Relaxed structures: ThPb

Films of ThPb with (11-20) faces were cut to different thicknesses. Each has the bulk's composition, and bare surfaces. The in-plane lattice was held at the bulk's, and all atoms relaxed.

The (11-20) surface of ThPb (R-3m), 3.5 Å film, relaxed in r2SCAN:
4
Lattice="5.9696 -0.006 0 -2.0873 5.7557 0 0 0 14.7407" pbc="T T F"
Pb 2.985 -0.003 6.613
Th -1.044 2.878 6.806
Th 0 0 7.935
Pb 1.941 2.875 8.128

The (11-20) surface of ThPb (R-3m), 3.5 Å film, relaxed in PBEsol:
4
Lattice="5.8958 -0.0002 0 -2.056 5.6693 0 0 0 14.7407" pbc="T T F"
Pb 2.948 0 6.616
Th -1.028 2.835 6.795
Th 0 0 7.946
Pb 1.92 2.835 8.125

The (11-20) surface of ThPb (R-3m), 5.2 Å film, relaxed in r2SCAN:
6
Lattice="5.9696 -0.006 0 -2.0873 5.7557 0 0 0 16.4814" pbc="T T F"
Pb 2.985 -0.003 6.603
Th -1.044 2.878 6.592
Th 0 0 8.241
Pb 1.941 2.875 8.241
Pb 2.985 -0.003 9.879
Th -1.044 2.878 9.89

The (11-20) surface of ThPb (R-3m), 5.2 Å film, relaxed in PBEsol:
6
Lattice="5.8958 -0.0002 0 -2.056 5.6693 0 0 0 16.4814" pbc="T T F"
Pb 2.948 0 6.608
Th -1.028 2.835 6.611
Th 0 0 8.241
Pb 1.92 2.835 8.241
Pb 2.948 0 9.874
Th -1.028 2.835 9.871

The (11-20) surface of ThPb (R-3m), 7.0 Å film, relaxed in r2SCAN:
8
Lattice="5.9696 -0.006 0 -2.0873 5.7557 0 0 0 18.2222" pbc="T T F"
Pb 2.985 -0.003 6.664
Th -1.044 2.878 6.672
Th 0 0 8.141
Pb 1.941 2.875 8.052
Th -1.044 2.878 10.082
Pb 2.985 -0.003 10.17
Th 0 0 11.55
Pb 1.941 2.875 11.558

The (11-20) surface of ThPb (R-3m), 7.0 Å film, relaxed in PBEsol:
8
Lattice="5.8958 -0.0002 0 -2.056 5.6693 0 0 0 18.2222" pbc="T T F"
Pb 2.948 0 6.668
Th -1.028 2.835 6.702
Pb 1.92 2.835 8.103
Th 0 0 8.174
Th -1.028 2.835 10.048
Pb 2.948 0 10.119
Th 0 0 11.52
Pb 1.92 2.835 11.554

The (11-20) surface of ThPb (R-3m), 8.7 Å film, relaxed in r2SCAN:
10
Lattice="5.9696 -0.006 0 -2.0873 5.7557 0 0 0 19.9629" pbc="T T F"
Pb 2.985 -0.003 6.518
Th -1.044 2.878 6.652
Pb 1.941 2.875 7.976
Th 0 0 8.193
Pb 2.985 -0.003 9.981
Th -1.044 2.878 9.981
Th 0 0 11.77
Pb 1.941 2.875 11.987
Th -1.044 2.878 13.311
Pb 2.985 -0.003 13.445

The (11-20) surface of ThPb (R-3m), 8.7 Å film, relaxed in PBEsol:
10
Lattice="5.8958 -0.0002 0 -2.056 5.6693 0 0 0 19.9629" pbc="T T F"
Pb 2.948 0 6.573
Th -1.028 2.835 6.711
Pb 1.92 2.835 8.066
Th 0 0 8.236
Pb 2.948 0 9.981
Th -1.028 2.835 9.981
Th 0 0 11.727
Pb 1.92 2.835 11.897
Th -1.028 2.835 13.251
Pb 2.948 0 13.39
